Relaxed structures: BaSrGa2

The Sr and Ba atoms of BaSrGa2 were arranged in different patterns on the sites that they share. All patterns used one cell of 16 atoms with 8 of these sites, and the atoms and the lattice relaxed.

BaSrGa2 (P21/m), relaxed in r2SCAN (VASP):
{"group": "P2_1/m", "cell": {"a": 4.413, "b": 7.597, "c": 9.102, "beta": 104.0}, "sites": [["Ba", "2e", 0.1114, 0.25, 0.2225], ["Ga", "4f", 0.2509, 0.5831, 0.5018], ["Sr", "2e", 0.3732, 0.25, 0.7468]]}

BaSrGa2 (P21/m), relaxed in PBEsol (GPAW):
{"group": "P2_1/m", "cell": {"a": 4.386, "b": 7.53, "c": 8.931, "beta": 104.15}, "sites": [["Ba", "2e", 0.1106, 0.25, 0.22], ["Ga", "4f", 0.2511, 0.5829, 0.5021], ["Sr", "2e", 0.376, 0.25, 0.753]]}

BaSrGa2 (C2), relaxed in PBEsol (GPAW):
{"group": "C2", "cell": {"a": 8.772, "b": 15.049, "c": 8.919, "beta": 104.23}, "sites": [["Ba", "4c", 0.0704, 0.5, 0.7742], ["Ba", "4c", 0.183, 0.7511, 0.2232], ["Ga", "2b", 0, 0.1666, 0.5], ["Ga", "2b", 0, 0.3338, 0.5], ["Ga", "2b", 0, 0.6672, 0.5], ["Ga", "2b", 0, 0.8339, 0.5], ["Ga", "4c", 0.2488, 0.917, 0.4982], ["Ga", "4c", 0.2495, 0.5839, 0.497], ["Sr", "4c", 0.063, 0.0002, 0.7595], ["Sr", "4c", 0.1841, 0.2504, 0.2435]]}
